Computed properties of MgPtSn (F-43m)

The starting structure is a calculated one from the Open Quantum Materials Database.

How was it computed?
Our DFT code relaxed the cell in r2SCAN, with our DFT code's soft PAW datasets, plane waves to 500 eV, Gaussian smearing of 0.1 eV. That geometry also served for RPA@r2SCAN (VASP). A copy was also relaxed with the hybrid HSE06 (our DFT code) and PBEsol (our DFT code).

Computing times, on virtual CPUs of a shared AMD EPYC server
Method | k-points | One run
r2SCAN (our DFT code) | 11×11×11 | 31 s on 1 CPU
r2SCAN (VASP) | 11×11×11 | not given
PBEsol (our DFT code) | 11×11×11 | 17 s on 1 CPU
r2SCAN+rVV10 (VASP) | 11×11×11 | not given
SCAN+rVV10 (VASP) | 11×11×11 | not given
HSE06 (our DFT code) | 9×9×9 | 61 s on 4 CPUs
RPA@r2SCAN (VASP) | n/a | not given
One run is the wall time to compute the 3-atom cell from scratch, at fixed geometry with those k-points, plus any analysis of its bands, orbitals and charges, which differs between methods. The RPA's time for a cell covers about twenty starts of its program, on the primitive cell and several k-meshes, which count as one run.

The RPA's numerical error is about 5 meV per atom in a crystal with a clear gap and 15 in one without, or at times three times that, so it doesn't resolve smaller differences. The Fermi velocity is from interpolated bands, which at times puts it 10 to 20% too low. HSE06 tends to make a metal's bands too wide and its moments too large, so a GGA is often nearer to measurement. The density of states is a broadened average over interpolated bands, and can be 20% or more from the value at the Fermi level itself.

Where are the atoms?
The crystal is cubic (F-43m). Its primitive cell in extended XYZ format, in Å:
3
Lattice="0 3.1489 3.1489 3.1489 0 3.1489 3.1489 3.1489 0" pbc="T T T"
Mg 0 0 0
Sn 3.149 3.149 3.149
Pt 4.723 4.723 4.723

What does the calculation predict?
Property | r2SCAN | HSE06 | PBEsol | RPA@r2SCAN
Formation energy (eV/atom) | −0.731 | −0.768 | −0.676 | −0.694
Volume per atom (Å³) | 20.81 | 20.77 | 20.64 | n/a
Bulk modulus (GPa) | 102 | 102 | 101 | n/a
Density of states at E_F (states/eV per atom) | 0.41 | 0.37 | 0.43 | n/a
Shear modulus (GPa) | 36 | 35 | 34 | n/a
Debye temperature from elasticity (K) | 243 | 238 | 237 | n/a
Highest phonon at Γ (cm⁻¹) | n/a | 242 | 241 | n/a
Mean Fermi velocity (10⁵ m/s) | 10.0 | 11.4 | 9.6 | n/a

It has no band gap in r2SCAN, and the states at the Fermi level are mainly Sn p and Pt d. It has none in HSE06 either.

What is known of its stability?
At 0 K, PBEsol finds no imaginary vibration at the zone centre.